Tetragonal Cu2PtIn from first principles

Cu2PtIn was modelled from Rh2PtIn (I4/mmm) by replacing Rh by Cu.

How was it computed?
r2SCAN: meta-GGA DFT (our DFT code), gave the structure
PBEsol: plane-wave DFT (our DFT code), relaxed for itself

Computing times, on virtual CPUs of a shared AMD EPYC server
Method | k-points | One run
r2SCAN (our DFT code) | 13×13×13 | 47 s on 1 CPU
PBEsol (our DFT code) | 13×13×13 | 35 s on 1 CPU
SCAN (VASP) | 13×13×13 | not given
HSE06 (our DFT code) | 11×11×11 | 41 s on 8 CPUs
HISS+SOC (our DFT code) | 11×11×11 | 1.9 min on 16 CPUs
One run is the wall time to compute the 4-atom cell from scratch, at fixed geometry with those k-points, plus any analysis of its bands, orbitals and charges, which differs between methods.

The plasma energy is the unscreened one, from the bands' slopes on the Fermi surface, which was sampled on a fine grid of its own, and not on the k-mesh. It is not the plasmon's energy, which is shifted by transitions between bands. Among metals that have been measured, Drude fits to optical data mostly come within 10% of such values for simple and noble metals. They are up to about 40% lower for transition metals and their compounds, and lower still for strongly correlated ones. The mean over directions is a root mean square. Spin-orbit coupling can matter with Pt: in tests on metals with 5d elements, it lowered the plasma energy by 5% typically and 17% at most. The product ρλ of resistivity and mean free path follows from the Fermi surface alone, which was sampled on a fine grid of its own, and not on the k-mesh. It assumes one mean free path λ for all electrons, and gives neither ρ nor λ by itself. The smaller it is, the less resistivity a thin film's or wire's surfaces add. As a guide to real films it is rough: among metals that have been measured, fits to resistivity against thickness match it for some, and are larger for most, at times tenfold. The mean over directions is a harmonic one. Spin-orbit coupling can matter with Pt: in tests on W and Pt, it raised ρλ by 10 to 25%.

Where are the atoms?
data_Cu2PtIn
_symmetry_space_group_name_H-M 'I4/mmm'
_symmetry_Int_Tables_number 139
_cell_length_a 3.932
_cell_length_b 3.932
_cell_length_c 7.586
_cell_angle_alpha 90
_cell_angle_beta 90
_cell_angle_gamma 90
loop_
_atom_site_label
_atom_site_fract_x
_atom_site_fract_y
_atom_site_fract_z
Cu1 0 0.5 0.25
In1 0 0 0.5
Pt1 0 0 0

What does the calculation predict?
Property | Method and value
Formation energy (eV/atom) | r2SCAN gives −0.220, PBEsol gives −0.181
Volume per atom (Å³) | r2SCAN gives 14.66, PBEsol gives 14.43
Drude plasma energy (mean over directions), in eV | r2SCAN gives 8.10, PBEsol gives 7.90
Resistivity times mean free path, ρλ (mean over directions), in 10⁻¹⁶ Ω m² | r2SCAN gives 7.98, PBEsol gives 7.92

It has no band gap in r2SCAN. It has none in HSE06 or HISS+SOC either.

What is known of its stability?
At 0 K, PBEsol finds an imaginary vibration in a supercell of 500 atoms, which may only come from too few k-points, though PBEsol in the program VASP finds no imaginary vibration at the zone centre.